Relaxed structures: CdS

One point defect at a time was put into CdS: S vacancy; H interstitial. The perfect cell has 36 atoms. Its lattice was held, and the atoms relaxed.

A neutral S vacancy in CdS (P63mc), 36-atom cell, relaxed in r2SCAN (VASP):
35
Lattice="0 7.2239 6.7784 -6.2561 3.612 -6.7784 -6.2561 -3.612 6.7784" pbc="T T T"
S -8.36 2.397 -4.283
S -4.207 2.448 -4.143
S -6.239 5.969 -4.143
S -6.309 1.273 -0.884
S -8.308 4.736 -0.884
S -10.502 1.16 -0.846
S -2.207 1.31 -0.787
S -6.225 8.269 -0.787
Cd -4.324 2.883 -0.29
Cd -5.921 5.649 -0.29
Cd -8.445 2.348 0.086
S -4.217 2.456 2.348
S -6.237 5.956 2.348
S -6.263 -1.19 2.536
S -10.418 6.007 2.536
S -2.059 6.035 2.596
S -8.535 2.296 2.687
Cd -2.175 1.213 3.312
Cd -6.284 1.264 3.294
Cd -8.303 4.761 3.294
Cd -6.293 8.346 3.312
Cd -4.211 4.793 3.35
Cd -10.605 1.101 3.975
S -6.184 1.176 5.9
S -4.169 4.817 5.897
S -8.33 4.892 5.9
Cd -2.061 6.034 6.714
Cd -6.298 -1.239 6.847
Cd -4.057 2.403 6.759
Cd -10.478 6.001 6.847
Cd -6.204 6.121 6.759
Cd -7.873 2.678 6.929
Cd -4.175 4.813 10.149
Cd -6.216 1.166 10.223
Cd -8.354 4.87 10.223
